Relaxed structures: TiPtSi2

Films of TiPtSi2 with (010) faces were cut to different thicknesses. Each has the bulk's composition, and bare surfaces. Indices refer to the conventional cell of the ordered crystal (Pmc21). The in-plane lattice was held at the bulk's, and all atoms relaxed.

TiPtSi2 (Pmc21), relaxed in PBE:
{"group": "Pmc2_1", "cell": {"a": 3.843, "b": 4.68, "c": 6.661}, "sites": [["Pt", "2b", 0.5, 0.3764, 0.3203], ["Si", "2a", 0, 0.4122, 0.0489], ["Si", "2b", 0.5, 0.1092, 0.9543], ["Ti", "2a", 0, 0.1026, 0.6765]]}

TiPtSi2 (Pmc21), relaxed in r2SCAN:
{"group": "Pmc2_1", "cell": {"a": 3.831, "b": 4.642, "c": 6.616}, "sites": [["Pt", "2b", 0.5, 0.3689, 0.3206], ["Si", "2a", 0, 0.4122, 0.0476], ["Si", "2b", 0.5, 0.1152, 0.9554], ["Ti", "2a", 0, 0.1048, 0.6763]]}

The (010) surface of TiPtSi2 (Pmc21), 4.7 Å film, relaxed in PBE:
8
Lattice="6.6626 0 0 0 3.8418 0 0 0 16.8588" pbc="T T F"
Si 2.493 0 6.525
Pt 1.2 1.921 7.292
Si 3.795 1.921 7.325
Ti 5.837 0 7.63
Ti 2.506 0 9.229
Si 0.463 1.921 9.534
Pt 4.531 1.921 9.567
Si 5.824 0 10.334

The (010) surface of TiPtSi2 (Pmc21), 4.7 Å film, relaxed in r2SCAN:
8
Lattice="6.6157 0 0 0 3.8303 0 0 0 16.8588" pbc="T T F"
Si 2.456 0 6.579
Pt 1.189 1.915 7.321
Si 3.762 1.915 7.318
Ti 5.824 0 7.608
Ti 2.517 0 9.251
Si 0.454 1.915 9.541
Pt 4.497 1.915 9.538
Si 5.764 0 10.28

The (010) surface of TiPtSi2 (Pmc21), 9.4 Å film, relaxed in PBE:
16
Lattice="6.6626 0 0 0 3.8418 0 0 0 21.5391" pbc="T T F"
Si 3.084 0 6.36
Pt 1.542 1.921 6.938
Si 3.72 1.921 7.837
Ti 5.335 0 7.871
Si 0.191 1.921 8.872
Ti 2.054 0 8.998
Pt 4.411 1.921 10.162
Si 6.312 0 10.301
Si 2.981 0 11.238
Pt 1.079 1.921 11.377
Ti 5.386 0 12.541
Si 3.523 1.921 12.667
Ti 2.004 0 13.668
Si 0.389 1.921 13.703
Pt 4.874 1.921 14.601
Si 6.416 0 15.179

The (010) surface of TiPtSi2 (Pmc21), 9.4 Å film, relaxed in r2SCAN:
16
Lattice="6.6157 0 0 0 3.8303 0 0 0 21.5391" pbc="T T F"
Si 3.047 0 6.405
Pt 1.516 1.915 7.001
Si 3.698 1.915 7.84
Ti 5.304 0 7.884
Si 0.183 1.915 8.917
Ti 2.057 0 9.011
Pt 4.384 1.915 10.154
Si 6.275 0 10.305
Si 2.967 0 11.234
Pt 1.076 1.915 11.385
Ti 5.364 0 12.528
Si 3.491 1.915 12.622
Ti 1.996 0 13.655
Si 0.39 1.915 13.699
Pt 4.823 1.915 14.538
Si 6.355 0 15.134

The (010) surface of TiPtSi2 (Pmc21), 14.0 Å film, relaxed in PBE:
24
Lattice="6.6626 0 0 0 3.8418 0 0 0 26.2194" pbc="T T F"
Si 3.141 0 6.363
Pt 1.575 1.921 6.95
Si 3.766 1.921 7.836
Ti 5.397 0 7.868
Si 0.224 1.921 8.892
Ti 2.096 0 8.97
Pt 4.438 1.921 10.175
Si 6.296 0 10.322
Si 2.952 0 11.214
Pt 1.123 1.921 11.359
Ti 5.407 0 12.593
Si 3.56 1.921 12.606
Ti 2.075 0 13.626
Si 0.229 1.921 13.613
Pt 4.455 1.921 14.86
Si 6.283 0 15.005
Si 2.964 0 15.897
Pt 1.107 1.921 16.045
Ti 5.428 0 17.25
Si 3.556 1.921 17.327
Ti 2.065 0 18.351
Si 0.435 1.921 18.383
Pt 4.907 1.921 19.269
Si 6.472 0 19.857

The (010) surface of TiPtSi2 (Pmc21), 14.0 Å film, relaxed in r2SCAN:
24
Lattice="6.6157 0 0 0 3.8303 0 0 0 26.2194" pbc="T T F"
Si 3.096 0 6.428
Pt 1.543 1.915 7.035
Ti 5.354 0 7.899
Si 3.737 1.915 7.858
Ti 2.086 0 9.01
Si 0.212 1.915 8.957
Pt 4.423 1.915 10.178
Si 6.274 0 10.348
Si 2.952 0 11.221
Pt 1.122 1.915 11.415
Ti 5.37 0 12.586
Si 3.526 1.915 12.581
Ti 2.062 0 13.634
Si 0.219 1.915 13.638
Pt 4.43 1.915 14.804
Si 6.26 0 14.998
Si 2.966 0 15.871
Pt 1.115 1.915 16.041
Ti 5.393 0 17.209
Si 3.519 1.915 17.263
Ti 2.046 0 18.32
Si 0.429 1.915 18.362
Pt 4.851 1.915 19.184
Si 6.403 0 19.791

The (010) surface of TiPtSi2 (Pmc21), 18.7 Å film, relaxed in PBE:
32
Lattice="6.6626 0 0 0 3.8418 0 0 0 30.8996" pbc="T T F"
Si 3.167 0 6.37
Pt 1.6 1.921 6.955
Si 3.792 1.921 7.842
Ti 5.425 0 7.869
Si 0.247 1.921 8.895
Ti 2.115 0 8.977
Pt 4.471 1.921 10.18
Si 6.328 0 10.325
Si 2.994 0 11.206
Pt 1.132 1.921 11.365
Ti 5.439 0 12.602
Si 3.575 1.921 12.599
Ti 2.07 0 13.599
Si 0.232 1.921 13.624
Pt 4.462 1.921 14.859
Si 6.252 0 15.036
Si 2.921 0 15.864
Pt 1.13 1.921 16.041
Ti 5.401 0 17.3
Si 3.563 1.921 17.275
Ti 2.107 0 18.298
Si 0.244 1.921 18.301
Pt 4.463 1.921 19.535
Si 6.326 0 19.693
Si 2.997 0 20.575
Pt 1.139 1.921 20.719
Ti 5.446 0 21.923
Si 3.579 1.921 22.005
Ti 2.094 0 23.031
Si 0.46 1.921 23.057
Pt 4.932 1.921 23.945
Si 6.499 0 24.529

The (010) surface of TiPtSi2 (Pmc21), 18.7 Å film, relaxed in r2SCAN:
32
Lattice="6.6157 0 0 0 3.8303 0 0 0 30.8996" pbc="T T F"
Si 3.123 0 6.45
Pt 1.567 1.915 7.053
Ti 5.384 0 7.918
Si 3.762 1.915 7.878
Ti 2.105 0 9.031
Si 0.235 1.915 8.975
Pt 4.451 1.915 10.199
Si 6.298 0 10.367
Si 2.99 0 11.23
Pt 1.13 1.915 11.434
Ti 5.401 0 12.614
Si 3.544 1.915 12.592
Ti 2.06 0 13.624
Si 0.223 1.915 13.663
Pt 4.43 1.915 14.83
Si 6.222 0 15.039
Si 2.914 0 15.86
Pt 1.122 1.915 16.07
Si 3.531 1.915 17.236
Ti 5.368 0 17.275
Ti 2.093 0 18.285
Si 0.236 1.915 18.308
Pt 4.438 1.915 19.466
Si 6.298 0 19.669
Si 2.99 0 20.533
Pt 1.143 1.915 20.701
Ti 5.413 0 21.869
Si 3.543 1.915 21.925
Ti 2.077 0 22.982
Si 0.454 1.915 23.022
Pt 4.875 1.915 23.846
Si 6.431 0 24.449
